Relaxed structures from a DFT study of interstitial Ta in CdS (F-43m)

They can include metastable forms and reference structures, such as a clean host or a free molecule. Learned potentials proposed many of the starting structures, and made any amorphous part.

A periodic cell (Cd27S27Ta, charge +3), relaxed in HSE06:
55
Lattice="-8.8163 0 8.8163 0 8.8163 8.8163 -8.8163 8.8163 0" pbc="T T T"
Cd -2.841 2.842 0.104
Cd -5.797 5.804 0.121
Cd -8.735 8.751 0.085
Cd -11.603 8.859 2.847
Cd -8.839 11.616 2.869
Cd -5.833 2.906 2.985
Cd -8.697 5.803 3.021
Cd -2.901 5.832 2.99
Cd -5.794 8.708 3.024
S -4.387 4.379 4.431
S -10.274 10.268 4.432
S -7.291 7.292 4.48
Cd -2.94 2.942 5.879
Cd -5.828 5.832 5.917
Cd -8.787 8.776 5.854
Cd -8.715 2.843 5.977
Cd -11.642 5.674 5.994
Cd -2.841 8.722 5.977
Cd -14.792 8.862 6.033
Cd -5.684 11.631 6.012
Cd -8.851 14.788 6.035
S -10.394 7.376 7.241
S -7.399 10.38 7.243
S -7.302 4.389 7.424
S -4.396 7.301 7.424
S -13.205 10.269 7.361
S -10.275 13.203 7.36
Cd -9.001 5.812 8.634
Cd -5.825 8.999 8.63
Cd -11.782 8.776 8.846
Cd -14.768 11.617 8.796
Cd -11.601 14.787 8.785
Cd -8.783 11.785 8.85
S -7.975 7.955 9.658
S -10.393 10.382 10.233
S -10.21 4.388 10.333
S -13.154 7.292 10.343
S -4.403 10.204 10.325
S -7.298 13.153 10.336
S -16.069 10.196 10.383
S -10.19 16.075 10.378
S -13.198 13.205 10.469
Cd -6.64 6.636 10.998
Cd -9.005 9 11.805
Cd -11.622 11.631 11.951
Ta -13.944 13.922 12.51
S -10.21 7.302 13.237
S -7.311 10.205 13.229
S -13.22 15.96 13.231
S -13.138 10.168 13.313
S -10.16 13.136 13.31
S -15.985 13.203 13.255
S -10.197 10.195 16.253
S -13.141 13.136 16.291
S -16.074 16.075 16.261

A periodic cell (Cd27S27Ta, charge +2, net moment 1 μB), relaxed in HSE06:
55
Lattice="-8.8163 0 8.8163 0 8.8163 8.8163 -8.8163 8.8163 0" pbc="T T T"
Cd -2.838 2.85 0.108
Cd -5.806 5.809 0.095
Cd -8.726 8.78 0.096
Cd -11.701 8.781 2.928
Cd -8.806 11.656 2.93
Cd -5.843 2.902 2.975
Cd -8.723 5.807 3.014
Cd -2.898 5.835 2.989
Cd -5.797 8.721 3.022
S -4.387 4.374 4.431
S -10.289 10.255 4.418
S -7.296 7.291 4.476
Cd -5.829 5.834 5.921
Cd -14.711 8.783 5.934
Cd -8.807 8.775 5.86
Cd -11.748 11.744 5.887
Cd -8.711 2.85 5.981
Cd -2.837 8.715 5.98
Cd -5.698 11.66 5.991
Cd -8.804 14.76 6.028
S -7.386 10.369 7.24
S -10.381 7.355 7.253
S -13.219 10.256 7.345
S -7.292 4.382 7.432
S -4.383 7.292 7.432
S -10.271 13.21 7.363
Cd -5.818 8.993 8.639
Cd -8.98 5.813 8.655
Cd -11.775 8.776 8.826
Cd -14.708 11.653 8.829
Cd -8.788 11.762 8.845
Cd -11.607 14.758 8.832
S -7.99 7.988 9.642
S -10.394 10.369 10.245
S -10.203 4.382 10.343
S -13.159 7.292 10.338
S -4.394 10.21 10.323
S -7.308 13.158 10.326
S -16.062 10.227 10.391
S -13.149 13.182 10.409
S -10.193 16.107 10.381
Cd -6.649 6.651 10.98
Cd -8.995 8.993 11.813
Cd -11.642 11.658 11.937
Ta -14.011 13.901 12.44
S -7.314 10.211 13.238
S -10.203 7.293 13.25
S -13.131 10.168 13.319
S -10.164 13.135 13.318
S -16.044 13.184 13.303
S -13.19 15.989 13.263
Cd -11.69 14.531 14.762
S -10.2 10.202 16.252
S -13.134 13.136 16.288
S -16.073 16.109 16.259

A periodic cell (Cd27S27Ta, charge +1, net moment 2 μB), relaxed in HSE06:
55
Lattice="-8.8163 0 8.8163 0 8.8163 8.8163 -8.8163 8.8163 0" pbc="T T T"
Cd -2.856 2.856 0.099
Cd -5.821 5.817 0.074
Cd -8.756 8.75 0.067
Cd -5.844 2.898 2.976
Cd -8.742 5.814 2.999
Cd -2.899 5.837 2.979
Cd -5.814 8.742 3.003
Cd -11.687 8.777 2.956
Cd -8.763 11.685 2.957
S -4.384 4.37 4.435
S -10.266 10.265 4.425
S -7.304 7.293 4.464
Cd -5.839 5.835 5.92
Cd -14.686 8.78 5.947
Cd -8.807 8.774 5.878
Cd -11.736 11.737 5.9
Cd -8.771 14.692 5.944
Cd -8.724 2.855 5.964
Cd -2.862 8.731 5.958
Cd -5.757 11.682 5.951
S -10.349 7.329 7.284
S -7.378 10.347 7.261
S -7.296 4.367 7.42
S -4.382 7.294 7.414
S -13.214 10.266 7.367
S -10.27 13.215 7.361
Cd -8.932 5.806 8.705
Cd -5.812 8.972 8.656
Cd -11.758 8.774 8.822
Cd -8.797 11.756 8.831
Cd -14.683 11.685 8.87
Cd -11.686 14.688 8.863
S -7.977 7.983 9.656
S -10.372 10.349 10.247
S -10.214 4.367 10.342
S -13.17 7.294 10.329
S -4.385 10.207 10.332
S -7.31 13.158 10.323
S -16.097 10.211 10.356
S -13.148 13.149 10.377
S -10.224 16.093 10.357
Cd -6.582 6.732 11.062
Cd -8.983 8.975 11.818
Cd -11.681 11.678 11.872
Ta -13.942 13.968 12.507
S -10.221 7.298 13.25
S -7.308 10.209 13.248
S -13.15 10.183 13.298
S -10.178 13.129 13.293
S -16.075 13.15 13.304
S -13.113 16.09 13.342
Cd -11.677 14.531 14.774
S -10.218 10.208 16.236
S -16.098 16.095 16.228
S -13.156 13.131 16.277

A periodic cell (Cd27S27Ta, charge +3, net moment 2 μB), relaxed in HSE06:
55
Lattice="-8.8163 0 8.8163 0 8.8163 8.8163 -8.8163 8.8163 0" pbc="T T T"
Cd -0.133 0.166 0.135
Cd -2.833 2.826 0.07
Cd -5.92 5.891 0.215
Cd -0.074 2.82 2.837
Cd -2.863 0.115 2.863
Cd -5.872 3.004 2.925
Cd -2.951 5.85 2.95
Cd -8.808 5.898 2.96
Cd -5.874 8.748 2.954
S -4.409 4.409 4.412
S -7.354 7.331 4.423
S -10.275 10.287 4.445
Cd -11.533 5.945 5.814
Cd -5.853 0.439 5.853
Cd -8.814 3.013 5.879
Cd -2.927 3.003 5.875
Cd -5.876 5.879 5.877
Cd -0.216 5.889 5.91
Cd -8.839 8.759 5.88
Cd -2.951 8.751 5.874
Cd -5.928 11.338 5.921
S -7.345 4.418 7.351
S -10.296 7.342 7.4
S -4.418 7.332 7.355
S -7.437 10.174 7.44
S -13.158 10.382 7.418
S -10.291 13.215 7.402
Cd -5.877 3.011 8.819
Cd -8.8 5.864 8.807
Cd -2.957 5.899 8.806
Cd -11.761 8.836 8.836
Cd -5.875 8.763 8.836
Cd -8.856 11.733 8.855
S -10.277 4.397 10.283
S -13.194 7.334 10.293
S -7.391 7.347 10.299
S -16.101 10.269 10.285
S -10.307 10.268 10.309
S -4.439 10.291 10.275
S -13.182 13.215 10.298
S -7.403 13.214 10.295
S -10.287 16.161 10.29
Cd -5.811 5.942 11.534
Cd -8.833 8.838 11.759
Cd -11.759 11.727 11.761
S -10.292 7.337 13.191
S -13.199 10.21 13.201
S -7.413 10.384 13.159
S -10.296 13.215 13.189
S -13.324 16.258 13.328
S -16.098 13.188 13.36
Ta -14.605 14.575 14.608
S -15.944 16.095 15.943
S -10.279 10.27 16.102
S -13.367 13.185 16.104

A periodic cell (Cd27S27Ta, charge +2, net moment 3 μB), relaxed in HSE06:
55
Lattice="-8.8163 0 8.8163 0 8.8163 8.8163 -8.8163 8.8163 0" pbc="T T T"
Cd -2.833 2.856 0.035
Cd -5.936 5.952 0.239
Cd -2.845 0.081 2.853
Cd -0.041 2.876 2.86
Cd -5.855 2.982 2.928
Cd -8.795 5.916 2.939
Cd -2.957 5.871 2.924
Cd -5.9 8.813 2.934
S -4.402 4.418 4.402
S -7.344 7.357 4.41
S -10.27 10.293 4.423
Cd -11.505 5.896 5.815
Cd -5.874 11.512 5.827
Cd -5.895 0.32 5.899
Cd -8.79 2.988 5.879
Cd -2.946 2.973 5.862
Cd -5.87 5.896 5.864
Cd -0.293 5.933 5.902
Cd -8.8 8.815 5.881
Cd -2.966 8.815 5.875
S -7.335 4.428 7.343
S -4.412 7.354 7.342
S -10.255 7.359 7.373
S -13.178 10.346 7.398
S -7.353 10.262 7.374
S -10.326 13.203 7.392
Cd -5.889 2.979 8.804
Cd -8.78 5.888 8.818
Cd -2.954 5.913 8.801
Cd -11.733 8.842 8.822
Cd -5.867 8.804 8.82
Cd -8.822 11.759 8.819
S -13.168 13.188 10.243
S -10.274 4.416 10.275
S -7.329 7.345 10.302
S -13.197 7.395 10.309
S -16.152 10.274 10.253
S -10.265 10.282 10.284
S -4.404 10.295 10.274
S -7.384 13.212 10.31
S -10.26 16.167 10.255
Cd -5.794 5.853 11.563
Cd -8.807 8.832 11.745
Cd -11.733 11.755 11.747
S -10.34 7.396 13.169
S -13.194 10.244 13.169
S -7.38 10.352 13.174
S -10.232 13.203 13.172
S -16.262 13.318 13.349
S -13.295 16.275 13.341
Ta -14.481 14.484 14.533
S -16.043 16.065 15.999
S -10.258 10.271 16.115
S -13.318 13.322 16.264
Cd -8.802 8.822 17.591

A periodic cell (Cd27S27Ta, charge +5), relaxed in DD-RSH-CAM:
55
Lattice="-8.8163 0 8.8163 0 8.8163 8.8163 -8.8163 8.8163 0" pbc="T T T"
Cd -0.179 0.176 0.174
Cd -2.764 2.761 0.168
Cd -5.888 5.897 0.437
Cd -2.752 0.184 2.753
Cd -0.177 2.757 2.76
Cd -5.863 2.974 2.972
Cd -8.785 5.884 2.977
Cd -2.973 5.857 2.976
Cd -5.892 8.781 2.981
S -4.413 4.404 4.419
S -7.342 7.33 4.419
S -10.279 10.276 4.455
Cd -5.877 0.439 5.878
Cd -8.783 2.975 5.887
Cd -2.969 2.974 5.87
Cd -11.33 5.895 5.876
Cd -5.878 5.876 5.879
Cd -0.436 5.897 5.889
Cd -8.78 8.779 5.87
Cd -2.981 8.781 5.887
Cd -5.886 11.335 5.88
S -7.34 4.404 7.341
S -4.414 7.33 7.342
S -10.245 7.397 7.413
S -7.399 10.24 7.405
S -13.166 10.319 7.41
S -10.32 13.168 7.403
Cd -5.89 2.975 8.787
Cd -8.78 5.859 8.782
Cd -2.978 5.884 8.788
Cd -5.865 8.777 8.78
Cd -8.838 11.735 8.842
Cd -11.726 8.849 8.851
S -7.409 7.399 10.247
S -10.286 4.443 10.285
S -13.163 7.399 10.333
S -16.119 10.273 10.29
S -10.29 10.296 10.289
S -4.451 10.278 10.28
S -13.182 13.171 10.26
S -7.396 13.167 10.325
S -10.283 16.112 10.287
Cd -5.88 5.894 11.338
Cd -8.849 8.851 11.723
Cd -11.738 11.738 11.737
S -10.327 7.4 13.164
S -13.178 10.247 13.178
S -7.404 10.318 13.166
S -10.256 13.169 13.18
S -16.014 13.373 13.387
S -13.376 16.008 13.382
Ta -14.698 14.691 14.704
S -13.381 13.372 16.018
S -16.018 16.013 16.025
S -10.289 10.276 16.114

A periodic cell (Cd27S27Ta, charge +4, net moment 1 μB), relaxed in DD-RSH-CAM:
55
Lattice="-8.8163 0 8.8163 0 8.8163 8.8163 -8.8163 8.8163 0" pbc="T T T"
Cd -2.766 2.782 0.141
Cd -0.171 0.187 0.158
Cd -5.888 5.91 0.217
Cd -2.8 0.141 2.837
Cd -0.109 2.833 2.846
Cd -5.854 3.011 2.925
Cd -8.752 5.899 2.935
Cd -2.993 5.869 2.924
Cd -5.883 8.77 2.935
S -4.403 4.415 4.41
S -7.332 7.343 4.412
S -10.269 10.29 4.467
Cd -5.85 0.416 5.857
Cd -8.766 2.991 5.869
Cd -2.96 2.984 5.88
Cd -11.354 5.916 5.866
Cd -5.867 5.887 5.871
Cd -0.39 5.878 5.853
Cd -8.77 8.793 5.88
Cd -2.973 8.784 5.865
Cd -5.889 11.38 5.862
S -7.326 4.418 7.344
S -4.404 7.339 7.343
S -10.217 7.391 7.421
S -7.369 10.238 7.411
S -13.173 10.341 7.415
S -10.32 13.195 7.406
Cd -5.884 2.994 8.814
Cd -8.758 5.864 8.811
Cd -2.971 5.9 8.809
Cd -5.848 8.78 8.806
Cd -11.719 8.853 8.839
Cd -8.824 11.747 8.831
S -10.272 4.433 10.286
S -13.195 7.376 10.265
S -7.374 7.389 10.28
S -16.132 10.294 10.294
S -10.274 10.301 10.289
S -4.42 10.285 10.285
S -13.177 13.192 10.287
S -7.357 13.213 10.264
S -10.281 16.144 10.293
Cd -5.846 5.91 11.443
Cd -8.832 8.856 11.737
Cd -11.72 11.744 11.752
S -10.339 7.385 13.14
S -7.371 10.351 13.147
S -13.189 10.237 13.159
S -10.224 13.203 13.166
S -16.081 13.297 13.351
S -13.277 16.101 13.356
Ta -14.69 14.703 14.624
S -16.06 16.07 15.94
S -13.33 13.34 15.951
S -10.28 10.288 16.091

A periodic cell (Cd27S27Ta, charge +3), relaxed in DD-RSH-CAM:
55
Lattice="-8.8163 0 8.8163 0 8.8163 8.8163 -8.8163 8.8163 0" pbc="T T T"
Cd -2.84 2.841 0.107
Cd -5.797 5.803 0.121
Cd -8.733 8.749 0.086
Cd -11.607 8.853 2.853
Cd -8.834 11.618 2.874
Cd -5.833 2.904 2.985
Cd -8.697 5.803 3.022
Cd -2.899 5.831 2.991
Cd -5.793 8.707 3.025
S -4.387 4.379 4.431
S -10.275 10.27 4.43
S -7.29 7.292 4.481
Cd -2.939 2.941 5.88
Cd -5.827 5.831 5.918
Cd -8.788 8.776 5.851
Cd -8.712 2.842 5.977
Cd -11.637 5.675 5.998
Cd -2.841 8.719 5.977
Cd -14.786 8.855 6.029
Cd -5.685 11.626 6.017
Cd -8.845 14.782 6.031
S -10.396 7.384 7.238
S -7.406 10.383 7.24
S -7.301 4.39 7.428
S -4.397 7.3 7.428
S -13.207 10.27 7.36
S -10.276 13.205 7.359
Cd -9.006 5.815 8.628
Cd -5.83 9.003 8.626
Cd -11.785 8.777 8.845
Cd -14.763 11.619 8.801
Cd -8.784 11.786 8.85
Cd -11.604 14.781 8.791
S -7.979 7.96 9.653
S -10.396 10.384 10.226
S -10.205 4.389 10.334
S -13.153 7.292 10.344
S -4.404 10.2 10.326
S -7.298 13.153 10.337
S -16.068 10.196 10.384
S -10.19 16.075 10.379
S -13.204 13.21 10.472
Cd -6.641 6.64 10.996
Cd -9.01 9.004 11.801
Cd -11.618 11.627 11.95
Ta -13.943 13.922 12.511
S -10.205 7.301 13.236
S -7.31 10.201 13.228
S -15.981 13.208 13.249
S -13.225 15.959 13.226
S -13.138 10.169 13.313
S -10.16 13.136 13.311
S -10.197 10.195 16.253
S -13.14 13.136 16.292
S -16.073 16.075 16.262

A periodic cell (Cd27S27Ta, charge +2, net moment 1 μB), relaxed in DD-RSH-CAM:
55
Lattice="-8.8163 0 8.8163 0 8.8163 8.8163 -8.8163 8.8163 0" pbc="T T T"
Cd -2.838 2.85 0.11
Cd -5.806 5.808 0.095
Cd -8.724 8.779 0.098
Cd -11.702 8.776 2.933
Cd -8.802 11.657 2.936
Cd -5.843 2.9 2.975
Cd -8.723 5.806 3.014
Cd -2.897 5.834 2.989
Cd -5.797 8.721 3.022
S -4.387 4.374 4.431
S -10.29 10.256 4.417
S -7.295 7.291 4.476
Cd -5.829 5.833 5.922
Cd -14.707 8.778 5.933
Cd -8.807 8.776 5.858
Cd -11.747 11.743 5.888
Cd -8.709 2.85 5.981
Cd -2.838 8.712 5.98
Cd -5.699 11.654 5.995
Cd -8.799 14.755 6.025
S -7.394 10.371 7.238
S -10.382 7.362 7.253
S -13.22 10.257 7.344
S -7.291 4.383 7.436
S -4.384 7.291 7.436
S -10.272 13.211 7.363
Cd -5.822 8.998 8.634
Cd -8.985 5.816 8.651
Cd -11.778 8.777 8.825
Cd -14.702 11.655 8.833
Cd -8.789 11.763 8.844
Cd -11.609 14.753 8.837
S -7.996 7.994 9.636
S -10.396 10.371 10.238
S -10.199 4.383 10.344
S -13.159 7.292 10.339
S -4.395 10.206 10.325
S -7.308 13.159 10.326
S -16.061 10.229 10.393
S -13.152 13.187 10.417
S -10.193 16.108 10.382
Cd -6.653 6.657 10.976
Cd -9 8.997 11.809
Cd -11.637 11.652 11.936
Ta -14.01 13.897 12.44
S -10.198 7.293 13.249
S -7.312 10.207 13.238
S -13.131 10.167 13.32
S -10.165 13.136 13.319
S -16.036 13.188 13.3
S -13.197 15.979 13.255
Cd -11.685 14.535 14.767
S -10.2 10.202 16.251
S -13.133 13.136 16.287
S -16.072 16.109 16.259

A periodic cell (Cd27S27Ta, charge +1, net moment 2 μB), relaxed in DD-RSH-CAM:
55
Lattice="-8.8163 0 8.8163 0 8.8163 8.8163 -8.8163 8.8163 0" pbc="T T T"
Cd -2.857 2.855 0.101
Cd -5.82 5.816 0.074
Cd -8.756 8.75 0.068
Cd -5.843 2.896 2.976
Cd -8.742 5.813 3
Cd -2.898 5.836 2.98
Cd -5.814 8.741 3.004
Cd -11.687 8.773 2.958
Cd -8.76 11.686 2.959
S -4.384 4.37 4.435
S -10.267 10.266 4.423
S -7.303 7.292 4.465
Cd -5.839 5.834 5.921
Cd -14.684 8.776 5.947
Cd -8.807 8.774 5.874
Cd -11.735 11.736 5.901
Cd -8.769 14.689 5.943
Cd -8.723 2.854 5.964
Cd -11.668 5.718 5.967
Cd -2.862 8.727 5.958
Cd -5.761 11.678 5.952
S -10.347 7.336 7.286
S -7.384 10.35 7.26
S -7.295 4.367 7.421
S -4.383 7.294 7.417
S -13.216 10.267 7.365
S -10.271 13.217 7.36
Cd -8.933 5.808 8.704
Cd -5.815 8.975 8.651
Cd -11.762 8.774 8.822
Cd -8.797 11.758 8.831
Cd -14.681 11.686 8.874
Cd -11.687 14.685 8.866
S -7.98 7.989 9.652
S -10.374 10.352 10.241
S -10.213 4.367 10.343
S -13.169 7.294 10.33
S -4.386 10.204 10.334
S -7.309 13.158 10.324
S -16.097 10.21 10.356
S -13.151 13.154 10.377
S -10.223 16.092 10.357
Cd -6.582 6.733 11.06
Cd -8.987 8.979 11.814
Cd -11.681 11.675 11.868
Ta -13.94 13.967 12.51
S -10.218 7.298 13.249
S -7.307 10.205 13.247
S -13.15 10.182 13.299
S -10.179 13.129 13.293
S -16.074 13.155 13.301
S -13.113 16.085 13.341
S -10.219 10.208 16.235
S -16.098 16.095 16.23
S -13.156 13.131 16.275

A periodic cell (Cd27S27Ta, charge +3, net moment 2 μB), relaxed in DD-RSH-CAM:
55
Lattice="-8.8163 0 8.8163 0 8.8163 8.8163 -8.8163 8.8163 0" pbc="T T T"
Cd -0.097 0.108 0.097
Cd -2.857 2.841 0.076
Cd -5.882 5.888 0.272
Cd -2.834 0.112 2.838
Cd -0.078 2.837 2.857
Cd -5.865 2.971 2.958
Cd -8.798 5.88 2.954
Cd -2.952 5.854 2.954
Cd -5.895 8.777 2.968
S -4.412 4.411 4.417
S -7.356 7.329 4.422
S -10.279 10.279 4.446
Cd -5.881 0.289 5.879
Cd -8.793 2.973 5.885
Cd -2.957 2.97 5.87
Cd -11.468 5.895 5.877
Cd -5.881 5.881 5.883
Cd -0.271 5.887 5.88
Cd -8.798 8.791 5.886
Cd -2.965 8.777 5.894
Cd -5.879 11.469 5.88
S -7.35 4.413 7.353
S -4.416 7.33 7.358
S -10.266 7.384 7.405
S -13.187 10.317 7.384
S -7.385 10.255 7.39
S -10.303 13.185 7.381
Cd -5.885 2.971 8.795
Cd -8.809 5.866 8.807
Cd -2.952 5.88 8.799
Cd -11.755 8.848 8.847
Cd -5.88 8.792 8.799
Cd -8.843 11.735 8.845
S -10.285 4.408 10.288
S -13.186 7.369 10.321
S -7.403 7.386 10.265
S -16.124 10.275 10.289
S -10.3 10.293 10.3
S -4.44 10.28 10.283
S -13.191 13.187 10.265
S -7.378 13.185 10.308
S -10.281 16.135 10.285
Cd -5.879 5.894 11.465
Cd -8.845 8.85 11.752
Cd -11.762 11.741 11.762
S -10.316 7.37 13.186
S -13.195 10.231 13.198
S -7.382 10.319 13.187
S -10.264 13.187 13.193
S -16.083 13.279 13.282
S -13.284 16.102 13.283
Ta -14.686 14.704 14.686
S -10.286 10.276 16.126
S -13.282 13.28 16.087
S -16.093 16.106 16.096

A periodic cell (Cd27S27Ta, charge +2, net moment 3 μB), relaxed in DD-RSH-CAM:
55
Lattice="-8.8163 0 8.8163 0 8.8163 8.8163 -8.8163 8.8163 0" pbc="T T T"
Cd -2.839 2.862 0.029
Cd -5.934 5.95 0.234
Cd -2.851 0.075 2.86
Cd -0.035 2.882 2.867
Cd -5.855 2.98 2.927
Cd -8.795 5.915 2.938
Cd -2.956 5.871 2.923
Cd -5.899 8.813 2.933
S -4.401 4.417 4.401
S -7.345 7.358 4.41
S -10.27 10.294 4.42
Cd -11.5 5.895 5.817
Cd -5.874 11.509 5.829
Cd -5.894 0.313 5.898
Cd -8.789 2.986 5.879
Cd -2.945 2.972 5.862
Cd -5.869 5.896 5.864
Cd -0.286 5.931 5.9
Cd -8.802 8.816 5.881
Cd -2.964 8.815 5.875
S -7.335 4.429 7.343
S -4.412 7.355 7.343
S -10.254 7.362 7.376
S -13.178 10.345 7.397
S -7.355 10.262 7.376
S -10.325 13.204 7.39
Cd -5.889 2.977 8.804
Cd -8.781 5.887 8.82
Cd -2.953 5.912 8.801
Cd -11.734 8.842 8.823
Cd -5.867 8.805 8.821
Cd -8.823 11.76 8.82
S -13.166 13.186 10.241
S -10.274 4.412 10.275
S -7.332 7.348 10.3
S -13.196 7.394 10.309
S -16.154 10.276 10.254
S -10.265 10.283 10.284
S -4.4 10.295 10.274
S -7.383 13.212 10.31
S -10.261 16.169 10.257
Cd -5.795 5.854 11.556
Cd -8.808 8.832 11.747
Cd -11.733 11.754 11.747
S -10.34 7.395 13.169
S -13.194 10.243 13.169
S -7.378 10.352 13.174
S -10.231 13.202 13.172
S -16.245 13.317 13.342
S -13.295 16.259 13.337
Ta -14.498 14.503 14.548
S -16.055 16.077 16.012
S -10.26 10.273 16.115
S -13.314 13.319 16.249
Cd -8.805 8.825 17.594

A periodic cell (Cd27S27Ta, charge +3, net moment 2 μB), relaxed in HSE06:
55
Lattice="-8.8163 0 8.8163 0 8.8163 8.8163 -8.8163 8.8163 0" pbc="T T T"
Cd -0.099 0.107 0.1
Cd -2.854 2.844 0.08
Cd -5.883 5.886 0.274
Cd -2.832 0.109 2.836
Cd -0.082 2.84 2.854
Cd -5.865 2.969 2.958
Cd -8.797 5.885 2.958
Cd -2.957 5.856 2.958
Cd -5.894 8.782 2.967
S -4.413 4.407 4.418
S -7.351 7.331 4.42
S -10.28 10.279 4.44
Cd -5.88 0.297 5.879
Cd -8.797 2.97 5.888
Cd -2.957 2.969 5.87
Cd -11.471 5.893 5.876
Cd -5.881 5.88 5.883
Cd -0.274 5.885 5.881
Cd -8.797 8.792 5.88
Cd -2.965 8.782 5.893
Cd -5.881 11.468 5.88
S -7.348 4.408 7.35
S -4.415 7.331 7.353
S -10.262 7.381 7.399
S -7.385 10.248 7.39
S -13.187 10.318 7.387
S -10.308 13.187 7.383
Cd -5.888 2.969 8.798
Cd -8.804 5.865 8.803
Cd -2.956 5.885 8.798
Cd -11.749 8.844 8.844
Cd -5.874 8.793 8.799
Cd -8.838 11.74 8.839
S -10.286 4.411 10.289
S -13.186 7.37 10.322
S -7.397 7.383 10.261
S -16.131 10.275 10.291
S -10.295 10.291 10.296
S -4.434 10.28 10.283
S -13.191 13.187 10.263
S -7.379 13.186 10.313
S -10.281 16.136 10.286
Cd -5.878 5.892 11.469
Cd -8.843 8.846 11.746
Cd -11.756 11.743 11.756
S -10.317 7.372 13.187
S -13.194 10.235 13.197
S -7.385 10.32 13.186
S -10.262 13.187 13.193
S -16.08 13.285 13.3
S -13.294 16.098 13.294
Ta -14.689 14.699 14.689
S -10.287 10.276 16.133
S -13.299 13.286 16.083
S -16.087 16.095 16.09

A periodic cell (Cd27S27Ta, charge +4, net moment 1 μB), relaxed in DD-RSH-CAM:
55
Lattice="-8.8163 0 8.8163 0 8.8163 8.8163 -8.8163 8.8163 0" pbc="T T T"
Cd -2.838 2.827 0.113
Cd -0.147 0.179 0.16
Cd -5.855 5.886 0.385
Cd -2.829 0.147 2.794
Cd -0.133 2.788 2.77
Cd -5.879 2.987 2.963
Cd -8.802 5.895 2.966
Cd -2.932 5.872 2.989
Cd -5.87 8.784 2.972
S -4.408 4.415 4.404
S -7.343 7.339 4.403
S -10.282 10.287 4.426
Cd -11.45 5.909 5.846
Cd -5.861 0.413 5.856
Cd -8.807 2.99 5.878
Cd -2.933 3.007 5.857
Cd -5.875 5.886 5.866
Cd -0.229 5.91 5.885
Cd -8.799 8.784 5.853
Cd -2.941 8.774 5.88
Cd -5.861 11.384 5.881
S -7.344 4.415 7.326
S -4.409 7.342 7.33
S -10.274 7.39 7.378
S -7.406 10.247 7.377
S -13.149 10.346 7.38
S -10.27 13.209 7.363
Cd -5.875 2.991 8.766
Cd -8.804 5.869 8.761
Cd -2.942 5.897 8.756
Cd -5.878 8.79 8.767
Cd -11.734 8.856 8.832
Cd -8.836 11.747 8.826
S -7.418 7.398 10.227
S -13.164 13.193 10.228
S -10.284 4.438 10.275
S -13.141 7.392 10.337
S -16.092 10.286 10.281
S -10.287 10.301 10.276
S -4.468 10.291 10.271
S -7.4 13.189 10.314
S -10.287 16.14 10.28
Cd -5.867 5.911 11.358
Cd -8.845 8.856 11.718
Cd -11.747 11.745 11.721
S -10.272 7.381 13.19
S -13.156 10.238 13.18
S -7.411 10.335 13.168
S -10.277 13.189 13.175
S -15.96 13.335 13.327
S -13.364 16.101 13.283
Ta -14.632 14.705 14.687
S -10.29 10.292 16.127
S -13.36 13.306 16.078
S -15.948 16.072 16.062

A periodic cell (Cd27S27Ta, charge +4, atomic moments summing to 0.7 μB), relaxed in r2SCAN:
55
Lattice="-8.8163 0 8.8163 0 8.8163 8.8163 -8.8163 8.8163 0" pbc="T T T"
Cd -0.136 0.139 0.098
Cd -2.835 2.839 0.087
Cd -5.915 5.914 0.239
Cd -2.763 0.192 2.776
Cd -0.178 2.777 2.794
Cd -5.868 3.008 2.934
Cd -8.77 5.905 2.938
Cd -3.011 5.861 2.938
Cd -5.912 8.766 2.942
S -4.428 4.417 4.418
S -7.352 7.339 4.42
S -10.29 10.286 4.49
Cd -5.915 0.441 5.898
Cd -8.796 2.986 5.871
Cd -2.99 2.994 5.888
Cd -11.339 5.874 5.899
Cd -5.889 5.889 5.884
Cd -0.425 5.927 5.889
Cd -8.783 8.786 5.894
Cd -2.986 8.794 5.874
Cd -5.86 11.353 5.891
S -7.351 4.412 7.343
S -4.421 7.342 7.341
S -10.229 7.389 7.446
S -7.385 10.233 7.427
S -13.194 10.352 7.435
S -10.348 13.199 7.417
Cd -5.901 3.019 8.831
Cd -8.753 5.869 8.831
Cd -3.011 5.899 8.822
Cd -5.871 8.762 8.822
Cd -11.747 8.851 8.845
Cd -8.848 11.751 8.829
S -10.297 4.439 10.286
S -13.211 7.373 10.279
S -7.37 7.369 10.32
S -16.143 10.283 10.289
S -10.298 10.301 10.283
S -4.446 10.293 10.278
S -13.221 13.22 10.322
S -7.38 13.204 10.272
S -10.288 16.137 10.28
Cd -5.865 5.914 11.585
Cd -8.855 8.855 11.726
Cd -11.75 11.748 11.737
S -10.365 7.396 13.133
S -13.197 10.223 13.143
S -7.403 10.351 13.138
S -10.24 13.19 13.147
S -16.053 13.341 13.491
S -13.33 16.066 13.504
Ta -14.698 14.697 14.824
S -13.25 13.245 15.971
S -16.16 16.155 15.977
S -10.301 10.289 16.099
